Relaxed structures: Li2PbO3

Films of Li2PbO3 with (010) faces were cut to different thicknesses. Each has the bulk's composition, and bare surfaces. The in-plane lattice was held at the bulk's, and all atoms relaxed.

Li2PbO3 (C2/c), relaxed in HSE06:
{"group": "C2/c", "cell": {"a": 5.426, "b": 9.22, "c": 5.472, "beta": 111.35}, "sites": [["Li", "4e", 0, 0.0796, 0.25], ["Li", "4e", 0, 0.2412, 0.75], ["O", "4d", 0.25, 0.25, 0.5], ["O", "8f", 0.2391, 0.4214, 0.0138], ["Pb", "4e", 0, 0.4106, 0.25]]}

Li2PbO3 (C2/c), relaxed in r2SCAN:
{"group": "C2/c", "cell": {"a": 5.398, "b": 9.279, "c": 5.464, "beta": 110.57}, "sites": [["Li", "4e", 0, 0.0806, 0.25], ["Li", "4e", 0, 0.2425, 0.75], ["O", "4d", 0.25, 0.25, 0.5], ["O", "8f", 0.2427, 0.4205, 0.0098], ["Pb", "4e", 0, 0.4105, 0.25]]}

The (010) surface of Li2PbO3 (C2/c), 4.6 Å film, relaxed in HSE06:
12
Lattice="5.4712 -0.0442 0 -1.9317 5.0686 0 0 0 16.1609" pbc="T T F"
O 2.015 1.406 6.504
Pb 0.402 2.523 6.525
O -1.211 3.64 6.504
Li 4.103 -0.033 6.911
Li 1.368 -0.011 8.082
O -0.483 1.267 8.08
Li 3.138 2.501 8.079
O 1.287 3.779 8.08
Li 0.402 2.523 9.25
Pb 4.103 -0.033 9.636
O 2.49 1.084 9.657
O 3.785 3.918 9.657

The (010) surface of Li2PbO3 (C2/c), 4.6 Å film, relaxed in PBEsol:
12
Lattice="5.4671 -0.0013 0 -1.8906 5.0541 0 0 0 16.1609" pbc="T T F"
O 2.055 1.399 6.514
Pb 0.421 2.527 6.523
O -1.213 3.654 6.514
Li 4.1 -0.001 6.884
Li 1.367 0 8.083
O -0.473 1.264 8.08
Li 3.155 2.526 8.078
O 1.316 3.79 8.08
Li 0.421 2.527 9.276
Pb 4.1 -0.001 9.638
O 2.466 1.126 9.647
O 3.844 3.926 9.647

The (010) surface of Li2PbO3 (C2/c), 4.6 Å film, relaxed in r2SCAN:
12
Lattice="5.4638 -0.0044 0 -1.8923 5.0549 0 0 0 16.1609" pbc="T T F"
O 2.053 1.399 6.526
Pb 0.42 2.526 6.525
O -1.214 3.654 6.526
Li 4.098 -0.003 6.879
Li 1.366 -0.001 8.083
O -0.473 1.264 8.08
Li 3.152 2.524 8.078
O 1.313 3.789 8.08
Li 0.42 2.526 9.282
Pb 4.098 -0.003 9.636
O 2.464 1.124 9.635
O 3.839 3.924 9.635

The (010) surface of Li2PbO3 (C2/c), 9.3 Å film, relaxed in HSE06:
24
Lattice="5.4712 -0.0442 0 -1.9317 5.0686 0 0 0 20.8067" pbc="T T F"
O 2.021 1.404 6.518
O -1.217 3.642 6.518
Pb 0.402 2.523 6.632
Li 4.103 -0.033 6.772
Li 1.368 -0.011 7.815
Li 3.138 2.501 7.829
O 4.918 1.122 7.974
O 1.357 3.88 7.974
Pb 4.103 -0.033 9.595
O 2.34 1.208 9.719
O 3.935 3.795 9.719
Li 0.402 2.523 9.819
Li 3.138 2.501 10.987
O -0.396 1.23 11.087
O 1.2 3.817 11.087
Pb 1.368 -0.011 11.212
O 2.183 1.144 12.833
O -1.379 3.902 12.833
Li 4.103 -0.033 12.991
Li 0.402 2.523 12.978
Li 1.368 -0.011 14.035
Pb 3.138 2.501 14.175
O 4.757 1.382 14.289
O 1.519 3.62 14.289

The (010) surface of Li2PbO3 (C2/c), 9.3 Å film, relaxed in PBEsol:
24
Lattice="5.4671 -0.0013 0 -1.8906 5.0541 0 0 0 20.8067" pbc="T T F"
O 2.062 1.397 6.515
O -1.219 3.657 6.515
Pb 0.421 2.527 6.604
Li 4.1 -0.001 6.734
Li 1.367 0 7.839
Li 3.155 2.526 7.835
O 4.924 1.163 7.956
O 1.386 3.889 7.956
Pb 4.1 -0.001 9.589
O 2.317 1.252 9.704
O 3.993 3.8 9.704
Li 0.421 2.527 9.776
Li 3.155 2.526 11.031
O -0.416 1.253 11.103
O 1.259 3.8 11.103
Pb 1.367 0 11.218
O 2.19 1.164 12.851
O -1.347 3.89 12.851
Li 4.1 -0.001 12.968
Li 0.421 2.527 12.971
Li 1.367 0 14.073
Pb 3.155 2.526 14.203
O 4.795 1.396 14.291
O 1.515 3.656 14.291

The (010) surface of Li2PbO3 (C2/c), 9.3 Å film, relaxed in r2SCAN:
24
Lattice="5.4638 -0.0044 0 -1.8923 5.0549 0 0 0 20.8067" pbc="T T F"
O 2.059 1.397 6.529
O -1.22 3.656 6.529
Pb 0.42 2.526 6.605
Li 4.098 -0.003 6.741
Li 1.366 -0.001 7.846
Li 3.152 2.524 7.853
O 4.924 1.164 7.964
O 1.379 3.885 7.964
Pb 4.098 -0.003 9.586
O 2.317 1.244 9.706
O 3.986 3.804 9.706
Li 0.42 2.526 9.784
Li 3.152 2.524 11.023
O -0.414 1.246 11.101
O 1.254 3.807 11.101
Pb 1.366 -0.001 11.221
O 2.192 1.166 12.843
O -1.353 3.887 12.843
Li 4.098 -0.003 12.96
Li 0.42 2.526 12.954
Li 1.366 -0.001 14.066
Pb 3.152 2.524 14.202
O 4.791 1.394 14.277
O 1.512 3.654 14.277

The (010) surface of Li2PbO3 (C2/c), 13.9 Å film, relaxed in HSE06:
36
Lattice="5.4712 -0.0442 0 -1.9317 5.0686 0 0 0 25.4525" pbc="T T F"
O 2.019 1.402 6.537
O -1.215 3.644 6.537
Pb 0.402 2.523 6.642
Li 4.103 -0.033 6.808
Li 1.368 -0.011 7.864
Li 3.138 2.501 7.872
O 4.919 1.139 8.007
O 1.356 3.864 8.007
Pb 4.103 -0.033 9.615
O 2.345 1.183 9.719
O 3.93 3.819 9.719
Li 0.402 2.523 9.782
O -0.39 1.234 11.133
Li 3.138 2.501 11.119
O 1.194 3.812 11.133
Pb 1.368 -0.011 11.246
Li 0.402 2.523 12.642
O 2.253 1.245 12.726
O -1.449 3.801 12.726
Li 4.103 -0.033 12.81
Pb 3.138 2.501 14.206
Li 1.368 -0.011 14.334
O 4.895 1.256 14.319
O 1.38 3.746 14.319
Li 4.103 -0.033 15.671
O 2.16 1.307 15.733
O -1.356 3.74 15.733
Pb 0.402 2.523 15.838
O -0.414 1.351 17.446
O 1.218 3.695 17.446
Li 1.368 -0.011 17.58
Li 3.138 2.501 17.589
Li 0.402 2.523 18.644
Pb 4.103 -0.033 18.811
O 2.486 1.088 18.915
O 3.789 3.914 18.915

The (010) surface of Li2PbO3 (C2/c), 13.9 Å film, relaxed in PBEsol:
36
Lattice="5.4671 -0.0013 0 -1.8906 5.0541 0 0 0 25.4525" pbc="T T F"
O 2.06 1.395 6.518
O -1.217 3.659 6.518
Pb 0.421 2.527 6.599
Li 4.1 -0.001 6.752
Li 1.367 0 7.868
Li 3.155 2.526 7.859
O 4.924 1.179 7.972
O 1.387 3.873 7.972
Pb 4.1 -0.001 9.592
O 2.319 1.229 9.684
Li 0.421 2.527 9.731
O 3.991 3.823 9.684
O -0.411 1.253 11.132
Li 3.155 2.526 11.134
O 1.254 3.8 11.132
Pb 1.367 0 11.231
O 2.261 1.263 12.726
Li 0.421 2.527 12.665
O -1.418 3.791 12.726
Li 4.1 -0.001 12.787
Pb 3.155 2.526 14.222
Li 1.367 0 14.318
O 4.933 1.272 14.321
O 1.377 3.78 14.321
Li 4.1 -0.001 15.721
O 2.203 1.296 15.769
O -1.36 3.757 15.769
Pb 0.421 2.527 15.861
O -0.402 1.347 17.48
O 1.245 3.706 17.48
Li 1.367 0 17.593
Li 3.155 2.526 17.584
Li 0.421 2.527 18.7
Pb 4.1 -0.001 18.854
O 2.462 1.131 18.935
O 3.848 3.921 18.935

The (010) surface of Li2PbO3 (C2/c), 13.9 Å film, relaxed in r2SCAN:
36
Lattice="5.4638 -0.0044 0 -1.8923 5.0549 0 0 0 25.4525" pbc="T T F"
O 2.057 1.395 6.533
O -1.218 3.658 6.533
Pb 0.42 2.526 6.602
Li 4.098 -0.003 6.759
Li 1.366 -0.001 7.875
Li 3.152 2.524 7.877
O 4.925 1.178 7.981
O 1.379 3.87 7.981
Pb 4.098 -0.003 9.591
O 2.321 1.222 9.69
Li 0.42 2.526 9.74
O 3.982 3.827 9.69
O -0.408 1.247 11.131
Li 3.152 2.524 11.124
O 1.248 3.805 11.131
Pb 1.366 -0.001 11.238
O 2.259 1.262 12.726
Li 0.42 2.526 12.655
O -1.419 3.791 12.726
Li 4.098 -0.003 12.798
Pb 3.152 2.524 14.214
Li 1.366 -0.001 14.328
O 4.926 1.276 14.321
O 1.378 3.773 14.321
Li 4.098 -0.003 15.713
O 2.197 1.301 15.762
O -1.357 3.751 15.762
Pb 0.42 2.526 15.862
O -0.407 1.345 17.472
O 1.247 3.708 17.472
Li 1.366 -0.001 17.575
Li 3.152 2.524 17.577
Li 0.42 2.526 18.693
Pb 4.098 -0.003 18.851
O 2.46 1.128 18.92
O 3.843 3.92 18.92
